Relaxed structures: Pt3S2Se4

Sheets with different numbers of (001) layers were taken from layered Pt3S2Se4, stacked as in the bulk. Indices refer to the conventional cell of the ordered crystal (C2/m). On the hexagonal axes of the simpler crystal in which S and Se aren't told apart, (001) is of the type {0001}. Each sheet stands free in vacuum, and its atoms and in-plane lattice relaxed.

A sheet of Pt3S2Se4 (C2/m), 1 layer, relaxed in PBE+D3(BJ):
9
Lattice="6.3186 -0.0021 0 -3.1605 5.4713 0 0 0 15.5837" pbc="T T F"
Se 4.2 0.02 6.442
Se -2.083 3.647 6.442
S 1.041 1.802 6.594
Pt 0 0 7.792
Pt 3.12 1.845 7.792
Pt 0.038 3.624 7.792
S 2.117 3.667 8.99
Se 5.241 1.822 9.142
Se -1.042 5.45 9.142

A sheet of Pt3S2Se4 (C2/m), 2 layers, relaxed in PBE+D3(BJ):
18
Lattice="6.3609 -0.0015 0 -3.1812 5.5082 0 0 0 20.4727" pbc="T T F"
Se 4.223 0.027 6.417
Se -2.088 3.671 6.417
S 1.046 1.812 6.575
Pt 3.143 1.862 7.768
Pt 0.041 3.653 7.768
Pt 3.177 5.503 7.763
S 2.13 3.69 8.942
Se 5.285 1.833 9.077
Se -1.055 5.494 9.077
Se 4.241 3.646 11.396
Se 1.038 5.496 11.396
S 1.034 1.791 11.531
Pt 3.124 1.828 12.705
Pt 0.022 3.619 12.705
Pt 3.167 5.485 12.71
S 2.118 3.669 13.898
Se 5.253 1.81 14.056
Se -1.058 5.454 14.056
